Crystal record: TiMoN (P4/mmm)

TiMoN was derived from TiTaN (P4/mmm) by replacing Ta by Mo.

Our DFT code relaxed the cell in r2SCAN, with our DFT code's soft PAW datasets, plane waves to 500 eV, Gaussian smearing of 0.1 eV. A copy was also relaxed with PBEsol (our DFT code).

Computing times, on virtual CPUs of a shared AMD EPYC server
Method | k-points | One run
r2SCAN (our DFT code) | 12×12×8 | 17 s on 1 CPU
r2SCAN (VASP) | 12×12×8 | not given
PBEsol (our DFT code) | 12×12×8 | 12 s on 1 CPU
SCAN+rVV10 (VASP) | 12×12×8 | not given
r2SCAN (our DFT code, second run) | 12×12×8 | 8.6 s on 1 CPU
HSE06 (our DFT code) | 10×10×7 | 28 s on 2 CPUs
HISS (our DFT code) | 10×10×7 | 29 s on 2 CPUs
RPA@r2SCAN (VASP) | n/a | not given
PBEsol+DMFT (w2dynamics) | 22×22×16 | not given
One run is the wall time to compute the 3-atom cell from scratch, at fixed geometry with those k-points, plus any analysis of its bands, orbitals and charges, which differs between methods. The RPA's time for a cell covers about twenty starts of its program, on the primitive cell and several k-meshes, which count as one run. DMFT's k-points and times are for primitive cells, which can have fewer atoms, and one run covers its bands and all the iterations of its loop.

A machine-learned potential finds that this structure, once disturbed, distorts and gains at least 36 meV per atom. The plasma energy is the unscreened one, from the bands' slopes on the Fermi surface, which was sampled on a fine grid of its own, and not on the k-mesh. It is not the plasmon's energy, which is shifted by transitions between bands. Among metals that have been measured, Drude fits to optical data mostly come within 10% of such values for simple and noble metals. They are up to about 40% lower for transition metals and their compounds, and lower still for strongly correlated ones. The mean over directions is a root mean square. The product ρλ of resistivity and mean free path follows from the Fermi surface alone, which was sampled on a fine grid of its own, and not on the k-mesh. It assumes one mean free path λ for all electrons, and gives neither ρ nor λ by itself. The smaller it is, the less resistivity a thin film's or wire's surfaces add. As a guide to real films it is rough: among metals that have been measured, fits to resistivity against thickness match it for some, and are larger for most, at times tenfold. The mean over directions is a harmonic one.

The crystal is tetragonal, P4/mmm (No. 123), with a = 2.911 Å, c = 4.242 Å. Its sites are N 1c (1/2, 1/2, 0); Ti 1a (0, 0, 0); Mo 1d (1/2, 1/2, 1/2).

Property | r2SCAN | PBEsol
Formation energy (eV/atom) | −0.981 | −1.015
Volume per atom (Å³) | 11.98 | 11.74
Drude plasma energy (mean over directions), in eV | 6.46 | 6.36
Resistivity times mean free path, ρλ (mean over directions), in 10⁻¹⁶ Ω m² | 6.2 | 6.0

It has no band gap in r2SCAN, and the states at the Fermi level are mainly Mo d and Ti d. It has none in HSE06 or HISS either. Dynamical mean-field theory (PBEsol+DMFT in w2dynamics; U = 3.7 eV and J = 0.53 eV on Mo d; U = 4.6 eV and J = 0.57 eV on Ti d; a static U of 6 eV on N p) describes the paramagnet at 600 K. Such results depend on U and J, and some true Mott insulators stay metals. The paramagnet is a Fermi liquid. It has a mass enhancement of 1.2 and no large unscreened d moment.

At 0 K, PBEsol finds no imaginary vibration at the zone centre, though the machine-learned potential PET-OMat-S finds it unstable, with imaginary vibration in a supercell of 24 atoms (down to 120i cm⁻¹). The RPA's numerical error is about 5 meV per atom in a crystal with a clear gap and 15 in one without, or at times three times that, so it doesn't resolve smaller differences. In RPA@r2SCAN (VASP), at the r2SCAN geometry, this crystal's formation energy from the elements is −0.873 eV/atom.